Relaxed structures: TaSe2

In TaSe2, one Ta atom in 12 (site 1 of 2) was replaced by Sc, Cr or Bi. All runs used one cell of 36 atoms, in which the atoms and the lattice relaxed.

TaSe2 (P63mc), relaxed in rVV10:
{"group": "P6_3mc", "cell": {"a": 3.497, "c": 25.802}, "sites": [["Se", "2a", 0, 0, 0.0644], ["Se", "2a", 0, 0, 0.4331], ["Se", "2b", "1/3", "2/3", 0.6845], ["Se", "2b", "1/3", "2/3", 0.8158], ["Ta", "2b", "1/3", "2/3", 0.2502], ["Ta", "2b", "1/3", "2/3", 0.4986]]}

Sc substituting for Ta (site 1 of 2) in TaSe2 (P63mc), 1 in 12, relaxed in rVV10:
{"group": "P31m", "cell": {"a": 6.096, "c": 25.752}, "sites": [["Sc", "1a", 0, 0, 0.0009], ["Se", "1a", 0, 0, 0.6841], ["Se", "1a", 0, 0, 0.8152], ["Se", "2b", "1/3", "2/3", 0.684], ["Se", "2b", "1/3", "2/3", 0.815], ["Se", "3c", 0, 0.3328, 0.1847], ["Se", "3c", 0, 0.3336, 0.3157], ["Se", "3c", 0, 0.6528, 0.9355], ["Se", "3c", 0, 0.6547, 0.0674], ["Se", "3c", 0, 0.6659, 0.4357], ["Se", "3c", 0, 0.6659, 0.5666], ["Ta", "1a", 0, 0, 0.2502], ["Ta", "2b", "1/3", "2/3", 0.0019], ["Ta", "2b", "1/3", "2/3", 0.25], ["Ta", "3c", 0, 0.332, 0.5013], ["Ta", "3c", 0, 0.3333, 0.7495]]}

Cr substituting for Ta (site 1 of 2) in TaSe2 (P63mc), 1 in 12, spin-polarized, relaxed in rVV10:
{"group": "P31m", "cell": {"a": 6.042, "c": 25.788}, "sites": [["Cr", "1a", 0, 0, 0.0008], ["Se", "1a", 0, 0, 0.6847], ["Se", "1a", 0, 0, 0.8162], ["Se", "2b", "1/3", "2/3", 0.6848], ["Se", "2b", "1/3", "2/3", 0.8164], ["Se", "3c", 0, 0.3331, 0.3154], ["Se", "3c", 0, 0.3339, 0.1838], ["Se", "3c", 0, 0.6666, 0.4356], ["Se", "3c", 0, 0.6666, 0.5671], ["Se", "3c", 0, 0.6751, 0.0646], ["Se", "3c", 0, 0.6753, 0.9369], ["Ta", "1a", 0, 0, 0.2495], ["Ta", "2b", "1/3", "2/3", 0.001], ["Ta", "2b", "1/3", "2/3", 0.2497], ["Ta", "3c", 0, 0.3333, 0.5015], ["Ta", "3c", 0, 0.3333, 0.7504]]}

Bi substituting for Ta (site 1 of 2) in TaSe2 (P63mc), 1 in 12, relaxed in rVV10:
{"group": "P31m", "cell": {"a": 6.151, "c": 25.779}, "sites": [["Bi", "1a", 0, 0, 0.9948], ["Se", "1a", 0, 0, 0.6832], ["Se", "1a", 0, 0, 0.8136], ["Se", "2b", "1/3", "2/3", 0.683], ["Se", "2b", "1/3", "2/3", 0.8128], ["Se", "3c", 0, 0.3326, 0.1865], ["Se", "3c", 0, 0.3336, 0.3164], ["Se", "3c", 0, 0.6143, 0.9336], ["Se", "3c", 0, 0.6326, 0.0703], ["Se", "3c", 0, 0.6661, 0.436], ["Se", "3c", 0, 0.6662, 0.566], ["Ta", "1a", 0, 0, 0.2516], ["Ta", "2b", "1/3", "2/3", 0.0044], ["Ta", "2b", "1/3", "2/3", 0.2515], ["Ta", "3c", 0, 0.3323, 0.5013], ["Ta", "3c", 0, 0.3331, 0.7479]]}
